Computed properties of V2WMo2 (R-3m)

The starting structure is a calculated one from the Alexandria database (agm003389013).

How was it computed?
The geometry is from r2SCAN (our DFT code, 500 eV cutoff) under symmetry constraints. Single-point runs followed with the hybrid HSE06 (our DFT code). Values from PBEsol (our DFT code) and the machine-learned potential MACE-MPA-0 follow a separate relaxation.

Computing times, on virtual CPUs of a shared AMD EPYC server
Method | k-points | One run
r2SCAN (our DFT code) | 10×10×10 | 38 s on 1 CPU
r2SCAN (VASP) | 10×10×10 | not given
PBEsol (our DFT code) | 10×10×10 | 29 s on 1 CPU
MS-B86bl (VASP) | 10×10×10 | not given
r2SCAN+SOC (our DFT code) | 10×10×10 | 95 s on 1 CPU
HSE06 (our DFT code) | 10×10×10 | 42 s on 8 CPUs
MACE-MPA-0 | n/a | under 1 s on 1 CPU
One run is the wall time to compute the 5-atom cell from scratch, at fixed geometry with those k-points, plus any analysis of its bands, orbitals and charges, which differs between methods.

HSE06 tends to make a metal's bands too wide and its moments too large, so a GGA is often nearer to measurement. The density of states is a broadened average over interpolated bands, and can be 20% or more from the value at the Fermi level itself.

Where are the atoms?
The crystal is trigonal (R-3m). Its primitive cell in POSCAR format:
V2WMo2
1.0
2.1748 1.2556 4.4746
-2.1748 1.2556 4.4746
0 -2.5112 4.4746
V Mo W
2 2 1
Direct
0.3979 0.3979 0.3979
0.6021 0.6021 0.6021
0.2001 0.2001 0.2001
0.7999 0.7999 0.7999
0 0 0

What does the calculation predict?
Formation energy (eV/atom): r2SCAN gives −0.120, PBEsol gives −0.116, MACE-MPA-0 gives −0.110
Volume per atom (Å³): r2SCAN gives 14.66, PBEsol gives 14.39, MACE-MPA-0 gives 14.92
Bulk modulus (GPa): PBEsol gives 256, MACE-MPA-0 gives 282
Density of states at E_F (states/eV per atom): r2SCAN gives 0.56, HSE06 gives 0.46, PBEsol gives 0.58
Shear modulus (GPa): PBEsol gives 98, MACE-MPA-0 gives 93
Debye temperature from elasticity (K): PBEsol gives 410, MACE-MPA-0 gives 403
Highest phonon at Γ (cm⁻¹): PBEsol gives 281, MACE-MPA-0 gives 259

It has no band gap in r2SCAN, and the states at the Fermi level are mainly V d and Mo d. It has none in HSE06 either.

What is known of its stability?
At 0 K, PBEsol finds no imaginary vibration at the zone centre.